Crystal record: K2CrSi3O9 (P1)

The starting structure is that of K2TiSi3O9 (R3), with Ti replaced by Cr.

VASP relaxed the atoms and the lattice in PBE+U, with PBE PAW potentials (O, Si, K_sv, Cr_pv), a 520 eV cutoff, Gaussian smearing of 0.05 eV, U = 3.7 eV on Cr d and 3×3×3 k-points along the computed cell's own vectors. r2SCAN was run once at that geometry, with no U, from the same starting spins. Its potential for Cr has the 3p shell in the core. The spins are collinear and spin–orbit coupling is left out, so no moment has an orbital part. An atom's moment is the part within a sphere round it, so the atoms' moments needn't add up to the cell's. In a test, such moments on V to Ni lay typically 0.2 to 0.4 μB from measured ordered moments. In a test, a search of spin orders like the one below ended with antiparallel spins for three in four known antiferromagnets, and with parallel ones for seven in eight ferromagnets.

Computing times, on virtual CPUs of a shared Intel Xeon server
Method | k-points | Work | Runs | Total CPU time
PBE+U (VASP) | 3×3×3 | 1 cell of 30 atoms, relaxed | 17 | 23 h
r2SCAN (VASP) | 3×3×3 | 1 cell of 30 atoms, fixed geometry | 1 | 3.7 h
A total includes any relaxation, mostly from another method's geometry, and further runs for band edges, spin states, other properties or references, whose cells and meshes can differ.

The PBE+U formation energy is against the pure elements, each relaxed by the same method but with no U on Cr. It includes the fitted corrections of Wang et al. (2021) that the Materials Project uses: −0.687 eV for each O and −1.999 eV for each Cr. In a test on known compounds, such values lay typically 0.05 eV per atom from measured enthalpies, and over 0.18 in one case of ten. It doesn't show whether the crystal is stable against other compounds.

The crystal is triclinic (P1). Its 30-atom cell in fractional coordinates:
a, b, c = 7.665, 7.648, 7.661 Å; α, β, γ = 81.97°, 81.9°, 81.51°
O 0.0993 0.0129 0.3181
O 0.1575 0.6783 0.4697
O 0.4589 0.1571 0.6889
O 0.9446 0.6308 0.2388
O 0.6324 0.2435 0.9399
O 0.8438 0.5549 0.5868
O 0.8998 0.9047 0.6245
O 0.9113 0.6262 0.9003
O 0.5837 0.846 0.5555
O 0.2342 0.9435 0.6326
O 0.6388 0.9063 0.9071
O 0.5574 0.5939 0.8472
O 0.6873 0.4659 0.1563
O 0.114 0.3461 0.4251
O 0.4213 0.1266 0.3569
O 0.0237 0.3194 0.1004
O 0.3517 0.4313 0.1183
O 0.3291 0.0935 0.0283
Si 0.5136 0.0961 0.8927
Si 0.8949 0.51 0.0933
Si 0.0945 0.8893 0.5075
Si 0.5499 0.4377 0.0155
Si 0.0143 0.5475 0.4343
Si 0.4288 0.0148 0.5532
K 0.7707 0.9986 0.2344
K 0.9907 0.2296 0.7703
K 0.2239 0.7738 0.9998
K 0.5028 0.5019 0.5002
Cr 0.2257 0.2219 0.2224
Cr 0.7402 0.7404 0.7388

Spin moments in μB, in the same order of atoms:
PBE+U: 0.00 0.00 0.00 0.00 0.00 −0.02 −0.03 −0.02 −0.02 0.00 −0.03 −0.03 0.00 −0.03 −0.04 −0.04 0.00 −0.04 0.00 0.00 0.00 0.00 0.00 0.00 0.00 0.00 0.00 0.00 2.12 2.11
r2SCAN: 0.01 0.00 0.00 0.00 0.00 −0.01 −0.03 −0.01 −0.01 0.00 −0.02 −0.03 0.00 −0.02 −0.03 −0.04 0.01 −0.05 0.01 0.00 0.00 0.00 0.00 0.00 0.00 0.00 0.00 0.00 2.08 2.06

Net spin moment of the 30-atom cell: PBE+U gives 4.00 μB, r2SCAN gives 4.00 μB
Formation energy: PBE+U gives −2.821 eV/atom
Volume: PBE+U gives 14.55 Å³ per atom

In PBE+U the state given has parallel spins, and a gap at the computed k-points. Its spins started with sizes of 4 μB on Cr. The crystal was first relaxed from a start with parallel spins, and one other pattern of signs was then tried at that geometry. The first state was taken further. The other had antiparallel spins that cancel, and lay 92 meV per atom of Cr above it. An order that wasn't tried may lie lower. While the symmetry was kept, the lowest of these states had partly filled d levels and no gap. So it was relaxed again with no symmetry, which lets the d orbitals fill otherwise. That lowered it by 19 meV per atom, and gave the structure and values here. The orders weren't compared again. Any distortions of under 0.02 Å were then averaged out. The crystal started in the space group R3 and ended in P1. That change may belong to this one state at 0 K, and need not be seen in a sample.